Relaxed structures: Sc3Sb2Te

The outermost plane of Sb on both faces of a (010) film of Sc3Sb2Te was replaced by As, Nb or Bi. The film has 12 atoms in its cell. They relaxed, at the in-plane lattice that an earlier step gave it.

A (010) film of Sc3Sb2Te, about 12 Å thick ({110} on the underlying cubic axes), relaxed in PBEsol (our DFT code):
12
Lattice="5.8003 0.0015 0 -0.0038 4.1054 0 0 0 23.4015" pbc="T T F"
Sb 2.9 0.001 6.362
Sc 0 0 6.836
Sc 2.898 2.053 8.478
Te -0.002 2.053 8.742
Sb 2.9 0.001 10.562
Sc 0 0 10.841
Sc 2.898 2.053 12.561
Sb -0.002 2.053 12.839
Te 2.9 0.001 14.66
Sc 0 0 14.923
Sc 2.898 2.053 16.565
Sb -0.002 2.053 17.039

A (010) film of Sc3Sb2Te, about 12 Å thick ({110} on the underlying cubic axes), relaxed in SOGGA (VASP):
12
Lattice="5.8003 0.0015 0 -0.0038 4.1054 0 0 0 23.4015" pbc="T T F"
Sb 2.9 0.001 6.376
Sc 0 0 6.862
Sc 2.898 2.053 8.491
Te -0.002 2.053 8.764
Sb 2.9 0.001 10.562
Sc 0 0 10.845
Sc 2.898 2.053 12.556
Sb -0.002 2.053 12.84
Te 2.9 0.001 14.637
Sc 0 0 14.911
Sc 2.898 2.053 16.54
Sb -0.002 2.053 17.025

A (010) film of Sc3Sb2Te, about 12 Å thick ({110} on the underlying cubic axes), relaxed in r2SCAN (our DFT code):
12
Lattice="5.8003 0.0015 0 -0.0038 4.1054 0 0 0 23.4015" pbc="T T F"
Sb 2.9 0.001 6.245
Sc 0 0 6.714
Sc 2.898 2.053 8.387
Te -0.002 2.053 8.659
Sb 2.9 0.001 10.539
Sc 0 0 10.83
Sc 2.898 2.053 12.572
Sb -0.002 2.053 12.862
Te 2.9 0.001 14.742
Sc 0 0 15.014
Sc 2.898 2.053 16.687
Sb -0.002 2.053 17.157

A (010) film of Sc3Sb2Te, about 12 Å thick ({110} on the underlying cubic axes), with As for the outermost Sb, relaxed in PBEsol (our DFT code):
12
Lattice="5.8003 0.0015 0 -0.0038 4.1054 0 0 0 23.6773" pbc="T T F"
As 2.9 0.001 6.751
Sc 0 0 7.024
Sc 2.898 2.053 8.486
Te -0.002 2.053 8.909
Sb 2.9 0.001 10.667
Sc 0 0 11.024
Sc 2.898 2.053 12.653
Sb -0.002 2.053 13.01
Te 2.9 0.001 14.768
Sc 0 0 15.192
Sc 2.898 2.053 16.653
As -0.002 2.053 16.927

A (010) film of Sc3Sb2Te, about 12 Å thick ({110} on the underlying cubic axes), with As for the outermost Sb, relaxed in SOGGA (VASP):
12
Lattice="5.8003 0.0015 0 -0.0038 4.1054 0 0 0 23.6773" pbc="T T F"
As 2.9 0.001 6.766
Sc 0 0 7.054
Sc 2.898 2.053 8.501
Te -0.002 2.053 8.936
Sb 2.9 0.001 10.663
Sc 0 0 11.033
Sc 2.898 2.053 12.645
Sb -0.002 2.053 13.014
Te 2.9 0.001 14.741
Sc 0 0 15.177
Sc 2.898 2.053 16.623
As -0.002 2.053 16.911

A (010) film of Sc3Sb2Te, about 12 Å thick ({110} on the underlying cubic axes), with As for the outermost Sb, relaxed in r2SCAN (our DFT code):
12
Lattice="5.8003 0.0015 0 -0.0038 4.1054 0 0 0 23.6773" pbc="T T F"
As 2.9 0.001 6.631
Sc 0 0 6.886
Sc 2.898 2.053 8.392
Te -0.002 2.053 8.811
Sb 2.9 0.001 10.652
Sc 0 0 10.998
Sc 2.898 2.053 12.679
Sb -0.002 2.053 13.025
Te 2.9 0.001 14.866
Sc 0 0 15.286
Sc 2.898 2.053 16.791
As -0.002 2.053 17.046

A (010) film of Sc3Sb2Te, about 12 Å thick ({110} on the underlying cubic axes), with Nb for the outermost Sb, relaxed in PBEsol (our DFT code):
12
Lattice="5.8003 0.0015 0 -0.0038 4.1054 0 0 0 23.6773" pbc="T T F"
Nb 2.9 0.001 6.278
Sc 0 0 7.035
Sc 2.898 2.053 8.473
Te -0.002 2.053 9.008
Sb 2.9 0.001 10.606
Sc 0 0 11.078
Sc 2.898 2.053 12.599
Sb -0.002 2.053 13.071
Te 2.9 0.001 14.669
Sc 0 0 15.204
Sc 2.898 2.053 16.642
Nb -0.002 2.053 17.399

A (010) film of Sc3Sb2Te, about 12 Å thick ({110} on the underlying cubic axes), with Nb for the outermost Sb, relaxed in SOGGA (VASP):
12
Lattice="5.8003 0.0015 0 -0.0038 4.1054 0 0 0 23.6773" pbc="T T F"
Nb 2.9 0.001 6.296
Sc 0 0 7.068
Sc 2.898 2.053 8.48
Te -0.002 2.053 9.04
Sb 2.9 0.001 10.594
Sc 0 0 11.095
Sc 2.898 2.053 12.582
Sb -0.002 2.053 13.084
Te 2.9 0.001 14.637
Sc 0 0 15.197
Sc 2.898 2.053 16.609
Nb -0.002 2.053 17.381

A (010) film of Sc3Sb2Te, about 12 Å thick ({110} on the underlying cubic axes), with Nb for the outermost Sb, relaxed in r2SCAN (our DFT code):
12
Lattice="5.8003 0.0015 0 -0.0038 4.1054 0 0 0 23.6773" pbc="T T F"
Nb 2.9 0.001 6.066
Sc 0 0 6.869
Sc 2.898 2.053 8.364
Te -0.002 2.053 8.899
Sb 2.9 0.001 10.611
Sc 0 0 11.034
Sc 2.898 2.053 12.643
Sb -0.002 2.053 13.067
Te 2.9 0.001 14.779
Sc 0 0 15.314
Sc 2.898 2.053 16.809
Nb -0.002 2.053 17.611

A (010) film of Sc3Sb2Te, about 12 Å thick ({110} on the underlying cubic axes), with Bi for the outermost Sb, relaxed in PBEsol (our DFT code):
12
Lattice="5.8003 0.0015 0 -0.0038 4.1054 0 0 0 23.6773" pbc="T T F"
Bi 2.9 0.001 6.367
Sc 0 0 6.973
Sc 2.898 2.053 8.664
Te -0.002 2.053 8.879
Sb 2.9 0.001 10.705
Sc 0 0 10.965
Sc 2.898 2.053 12.712
Sb -0.002 2.053 12.973
Te 2.9 0.001 14.798
Sc 0 0 15.013
Sc 2.898 2.053 16.704
Bi -0.002 2.053 17.311

A (010) film of Sc3Sb2Te, about 12 Å thick ({110} on the underlying cubic axes), with Bi for the outermost Sb, relaxed in SOGGA (VASP):
12
Lattice="5.8003 0.0015 0 -0.0038 4.1054 0 0 0 23.6773" pbc="T T F"
Bi 2.9 0.001 6.38
Sc 0 0 6.999
Sc 2.898 2.053 8.671
Te -0.002 2.053 8.902
Sb 2.9 0.001 10.703
Sc 0 0 10.971
Sc 2.898 2.053 12.706
Sb -0.002 2.053 12.974
Te 2.9 0.001 14.775
Sc 0 0 15.007
Sc 2.898 2.053 16.678
Bi -0.002 2.053 17.297

A (010) film of Sc3Sb2Te, about 12 Å thick ({110} on the underlying cubic axes), with Bi for the outermost Sb, relaxed in r2SCAN (our DFT code):
12
Lattice="5.8003 0.0015 0 -0.0038 4.1054 0 0 0 23.6773" pbc="T T F"
Bi 2.9 0.001 6.259
Sc 0 0 6.858
Sc 2.898 2.053 8.568
Te -0.002 2.053 8.8
Sb 2.9 0.001 10.678
Sc 0 0 10.962
Sc 2.898 2.053 12.716
Sb -0.002 2.053 13
Te 2.9 0.001 14.877
Sc 0 0 15.109
Sc 2.898 2.053 16.819
Bi -0.002 2.053 17.418
